Crystal record: BaLaCu2Sb2 (P-3m1)

BaLaCu2Sb2 was built from BaLaPd2Sb2 (P-3m1) by replacing Pd by Cu.

How was it computed?
The geometry is from r2SCAN (our DFT code, 500 eV cutoff) under symmetry constraints. Values from PBEsol (our DFT code) follow a separate relaxation.

Computing times, on virtual CPUs of a shared AMD EPYC server
Method | k-points | One run
r2SCAN (our DFT code) | 9×9×4 | 45 s on 1 CPU
PBEsol (our DFT code) | 9×9×4 | 35 s on 1 CPU
rSCAN (GPAW) | 9×9×4 | not given
HSE06 (our DFT code) | 7×7×3 | 72 s on 4 CPUs
One run is the wall time to compute the 6-atom cell from scratch, at fixed geometry with those k-points, plus any analysis of its bands, orbitals and charges, which differs between methods.

The plasma energy is the unscreened one, from the bands' slopes on the Fermi surface, which was sampled on a fine grid of its own, and not on the k-mesh. It is not the plasmon's energy, which is shifted by transitions between bands. Among metals that have been measured, Drude fits to optical data mostly come within 10% of such values for simple and noble metals. They are up to about 40% lower for transition metals and their compounds, and lower still for strongly correlated ones. The mean over directions is a root mean square, and can be far from the value in any one direction: here the values in the basal plane and along c differ more than tenfold. In so anisotropic a metal, the value for the direction that conducts least is rough, and can be off twofold or more. The resistivity is only the part that phonons cause in a perfect, ordered crystal, by the Boltzmann equation with harmonic phonons and no thermal expansion. In tests, half of 74 compounds measured 1.1 to 2 times r2SCAN's value, or 1.2 to 2.1 times PBEsol's, in part from their defects. A quarter measured more, carbides often several times as much, and a few about a third less than was computed. With a mean free path under about 3 nm a real metal's resistivity begins to saturate. That is left out, and may be why PBEsol puts titanium's and vanadium's about 25% high. Vanadium's is 60% high in r2SCAN, which makes its coupling too strong. The mean over directions is the inverse of the mean conductivity, and is near a polycrystal's value.

Where are the atoms?
{"space_group": "P-3m1 (No. 164)", "abc_angstrom": [4.48, 4.48, 9.306], "angles": [90, 90, 120], "sites": [["Cu", "2d", 0.3333, 0.6667, 0.2894], ["Sb", "2d", 0.6667, 0.3333, 0.2635], ["Ba", "1a", 0, 0, 0], ["La", "1b", 0, 0, 0.5]]}

What does the calculation predict?
Formation energy (eV/atom): r2SCAN gives −0.877, PBEsol gives −0.756
Volume per atom (Å³): r2SCAN gives 26.96, PBEsol gives 25.91
Resistivity from phonons at 300 K (mean over directions), in μΩ cm: PBEsol gives 94
Drude plasma energy (mean over directions), in eV: r2SCAN gives 2.14, PBEsol gives 2.23

It has no band gap in r2SCAN. It has none in HSE06 either.

What is known of its stability?
At 0 K, r2SCAN finds no imaginary vibration in a supercell of 108 atoms.